Relaxed structures: HfTiV2O8

A uniaxial stress strained HfTiV2O8 along [100]. Positive strain is tensile. Indices refer to the conventional cell of the ordered crystal (Cmm2). On the tetragonal axes of the simpler crystal in which Ti and Hf aren't told apart, [100] is of the type <110>. The atoms and the rest of the lattice relaxed, so that the only stress is the imposed one.

HfTiV2O8 (Cmm2), -2.4% uniaxial strain along [100], spin-polarized, relaxed in PBE (VASP):
{"group": "Cmm2", "cell": {"a": 6.369, "b": 6.663, "c": 6.138}, "sites": [["Hf", "2b", 0, 0.5, 0.7467], ["O", "4d", 0.2022, 0.5, 0.4797], ["O", "4d", 0.2038, 0.5, 0.0064], ["O", "4e", 0, 0.1893, 0.7509], ["O", "4e", 0, 0.2012, 0.2319], ["Ti", "2a", 0, 0, 0.5308], ["V", "2a", 0, 0, 0.0414], ["V", "2b", 0, 0.5, 0.2433]]}

HfTiV2O8 (Cmm2), -1.2% uniaxial strain along [100], spin-polarized, relaxed in PBE (VASP):
{"group": "Cmm2", "cell": {"a": 6.447, "b": 6.656, "c": 6.088}, "sites": [["Hf", "2b", 0, 0.5, 0.7476], ["O", "4d", 0.2021, 0.5, 0.4806], ["O", "4d", 0.2036, 0.5, 0.0085], ["O", "4e", 0, 0.1887, 0.7508], ["O", "4e", 0, 0.2009, 0.2324], ["Ti", "2a", 0, 0, 0.5266], ["V", "2a", 0, 0, 0.0369], ["V", "2b", 0, 0.5, 0.244]]}

HfTiV2O8 (Cmm2), +1.2% uniaxial strain along [100], spin-polarized, relaxed in PBE (VASP):
{"group": "Cmm2", "cell": {"a": 6.604, "b": 6.646, "c": 6.007}, "sites": [["Hf", "2b", 0, 0.5, 0.7488], ["O", "4d", 0.2016, 0.5, 0.4825], ["O", "4d", 0.2031, 0.5, 0.012], ["O", "4e", 0, 0.1878, 0.7505], ["O", "4e", 0, 0.2, 0.2338], ["Ti", "2a", 0, 0, 0.5187], ["V", "2a", 0, 0, 0.0295], ["V", "2b", 0, 0.5, 0.2453]]}

HfTiV2O8 (Cmm2), +2.4% uniaxial strain along [100], spin-polarized, relaxed in PBE (VASP):
{"group": "Cmm2", "cell": {"a": 6.635, "b": 6.682, "c": 5.968}, "sites": [["Hf", "2b", 0, 0.5, 0.2515], ["O", "4d", 0.1873, 0, 0.2492], ["O", "4d", 0.1993, 0, 0.7632], ["O", "4e", 0, 0.2976, 0.9854], ["O", "4e", 0, 0.2993, 0.5168], ["Ti", "2a", 0, 0, 0.4883], ["V", "2a", 0, 0, 0.9764], ["V", "2b", 0, 0.5, 0.7547]]}

HfTiV2O8 (Cmm2), +2.4% uniaxial strain along [100], other dimensions held, spin-polarized, relaxed in PBE (VASP):
{"group": "Cmm2", "cell": {"a": 6.651, "b": 6.682, "c": 6.045}, "sites": [["Hf", "2b", 0, 0.5, 0.2509], ["O", "4d", 0.1873, 0, 0.2504], ["O", "4d", 0.1996, 0, 0.7672], ["O", "4e", 0, 0.2978, 0.9884], ["O", "4e", 0, 0.2989, 0.5167], ["Ti", "2a", 0, 0, 0.48], ["V", "2a", 0, 0, 0.9694], ["V", "2b", 0, 0.5, 0.7545]]}
